Relaxed structures: Te6O11Br2

In Te6O11Br2, one Br atom in 4 was replaced by S or Cl. All runs used one cell of 38 atoms, in which the atoms and the lattice relaxed.

Te6O11Br2 (Cmcm), relaxed in PBE+D3(BJ):
{"group": "Cmcm", "cell": {"a": 11.754, "b": 6.911, "c": 15.604}, "sites": [["Br", "8g", 0.172, 0.3158, 0.75], ["O", "4c", 0, 0.0644, 0.25], ["O", "8f", 0, 0.4188, 0.1167], ["O", "16h", 0.1223, 0.0733, 0.0939], ["O", "16h", 0.1502, 0.334, 0.537], ["Te", "8f", 0, 0.0799, 0.6402], ["Te", "16h", 0.158, 0.3661, 0.0861]]}

Te6O11Br2 (Cmcm), relaxed in r2SCAN+rVV10:
{"group": "Cmcm", "cell": {"a": 11.805, "b": 6.889, "c": 15.517}, "sites": [["Br", "8g", 0.1704, 0.3122, 0.75], ["O", "4c", 0, 0.0667, 0.25], ["O", "8f", 0, 0.4225, 0.1135], ["O", "16h", 0.1195, 0.0803, 0.0941], ["O", "16h", 0.1501, 0.3354, 0.5359], ["Te", "8f", 0, 0.0732, 0.6399], ["Te", "16h", 0.1561, 0.37, 0.0861]]}

S substituting for Br in Te6O11Br2 (Cmcm), 1 in 4, spin-polarized, relaxed in PBE+D3(BJ):
38
Lattice="5.8537 -3.4718 0 5.8262 3.4258 0 0 0 15.683" pbc="T T T"
O 4.085 1.14 0.585
O 7.563 1.13 0.605
Te 7.691 -0.95 1.349
Te 3.978 -0.957 1.359
O 1.422 0.497 1.49
O 10.226 0.456 1.473
O 5.83 -0.593 1.83
Te 5.813 2.867 2.209
O 5.824 -3.028 3.921
Br 3.803 1.226 3.921
Br 7.832 1.256 3.921
Te 5.813 2.867 5.632
O 5.83 -0.593 6.012
O 1.422 0.497 6.352
O 10.226 0.456 6.369
Te 3.978 -0.957 6.483
Te 7.691 -0.95 6.493
O 7.563 1.13 7.237
O 4.085 1.14 7.256
O 4.068 -1.16 8.414
O 7.619 -1.174 8.404
Te 3.971 0.926 9.163
Te 7.673 0.964 9.167
O 1.412 -0.489 9.277
O 10.257 -0.534 9.313
O 5.818 0.535 9.67
Te 5.819 -2.882 10.075
S 3.855 -1.813 11.762
Br 8.031 -1.065 11.762
O 6.081 2.997 11.762
Te 5.819 -2.882 13.449
O 5.818 0.535 13.854
O 1.412 -0.489 14.247
O 10.257 -0.534 14.212
Te 3.971 0.926 14.362
Te 7.673 0.964 14.358
O 4.068 -1.16 15.111
O 7.619 -1.174 15.121

S substituting for Br in Te6O11Br2 (Cmcm), 1 in 4, spin-polarized, relaxed in r2SCAN+rVV10:
38
Lattice="5.8818 -3.4456 0 5.8727 3.4312 0 0 0 15.5102" pbc="T T T"
O 4.113 1.135 0.543
O 7.631 1.128 0.555
Te 4.039 -0.908 1.332
Te 7.724 -0.902 1.321
O 1.41 0.547 1.459
O 10.346 0.533 1.45
O 5.879 -0.545 1.749
Te 5.875 2.923 2.17
O 5.878 -2.987 3.878
Br 3.864 1.283 3.878
Br 7.882 1.279 3.878
Te 5.875 2.923 5.585
O 5.879 -0.545 6.006
O 1.41 0.547 6.296
O 10.346 0.533 6.305
Te 4.039 -0.908 6.423
Te 7.724 -0.902 6.434
O 4.113 1.135 7.212
O 7.631 1.128 7.2
O 4.099 -1.14 8.318
O 7.661 -1.138 8.323
Te 4.024 0.899 9.097
Te 7.704 0.931 9.098
O 1.384 -0.547 9.194
O 10.323 -0.559 9.251
O 5.863 0.522 9.539
Te 5.852 -2.91 9.947
S 3.974 -1.523 11.633
Br 7.904 -1.231 11.633
O 5.983 2.965 11.633
Te 5.852 -2.91 13.319
O 5.863 0.522 13.726
O 10.323 -0.559 14.015
O 1.384 -0.547 14.072
Te 4.024 0.899 14.168
Te 7.704 0.931 14.168
O 4.099 -1.14 14.948
O 7.661 -1.138 14.943

Cl substituting for Br in Te6O11Br2 (Cmcm), 1 in 4, relaxed in PBE+D3(BJ):
38
Lattice="5.8627 -3.4434 0 5.8709 3.4574 0 0 0 15.5328" pbc="T T T"
O 4.095 1.149 0.552
O 7.632 1.157 0.552
Te 4.008 -0.92 1.325
Te 7.725 -0.914 1.319
O 1.439 0.506 1.445
O 10.301 0.516 1.447
O 5.866 -0.552 1.796
Te 5.876 2.902 2.171
O 5.867 -3 3.883
Br 3.856 1.269 3.883
Br 7.889 1.278 3.883
Te 5.876 2.902 5.595
O 5.866 -0.552 5.971
O 1.439 0.506 6.321
O 10.301 0.516 6.319
Te 4.008 -0.92 6.442
Te 7.725 -0.914 6.447
O 4.095 1.149 7.214
O 7.632 1.157 7.214
O 4.1 -1.145 8.365
O 7.631 -1.135 8.368
Te 4.01 0.932 9.134
Te 7.723 0.946 9.136
O 1.429 -0.493 9.244
O 10.286 -0.488 9.229
O 5.866 0.573 9.61
Te 5.844 -2.874 9.949
Cl 3.923 -1.35 11.65
Br 7.881 -1.272 11.65
O 5.857 3.02 11.65
Te 5.844 -2.874 13.35
O 5.866 0.573 13.689
O 1.429 -0.493 14.055
O 10.286 -0.488 14.07
Te 4.01 0.932 14.165
Te 7.723 0.946 14.163
O 4.1 -1.145 14.935
O 7.631 -1.135 14.932

Cl substituting for Br in Te6O11Br2 (Cmcm), 1 in 4, relaxed in r2SCAN+rVV10:
38
Lattice="5.8909 -3.4323 0 5.8963 3.4413 0 0 0 15.446" pbc="T T T"
O 4.116 1.133 0.529
O 7.667 1.141 0.533
Te 4.051 -0.893 1.314
Te 7.737 -0.888 1.309
O 1.411 0.549 1.438
O 10.383 0.555 1.442
O 5.894 -0.527 1.733
Te 5.901 2.931 2.153
O 5.894 -2.976 3.861
Br 3.887 1.285 3.861
Br 7.908 1.286 3.861
Te 5.901 2.931 5.57
O 5.894 -0.527 5.989
O 1.411 0.549 6.285
O 10.383 0.555 6.281
Te 4.051 -0.893 6.409
Te 7.737 -0.888 6.414
O 4.116 1.133 7.194
O 7.667 1.141 7.19
O 4.12 -1.134 8.303
O 7.667 -1.124 8.306
Te 4.052 0.897 9.087
Te 7.739 0.915 9.085
O 1.401 -0.537 9.189
O 10.364 -0.541 9.18
O 5.896 0.544 9.506
Te 5.871 -2.911 9.884
Cl 3.959 -1.353 11.584
Br 7.895 -1.287 11.584
O 5.877 2.995 11.584
Te 5.871 -2.911 13.285
O 5.896 0.544 13.663
O 1.401 -0.537 13.98
O 10.364 -0.541 13.989
Te 4.052 0.897 14.082
Te 7.739 0.915 14.084
O 4.12 -1.134 14.866
O 7.667 -1.124 14.863
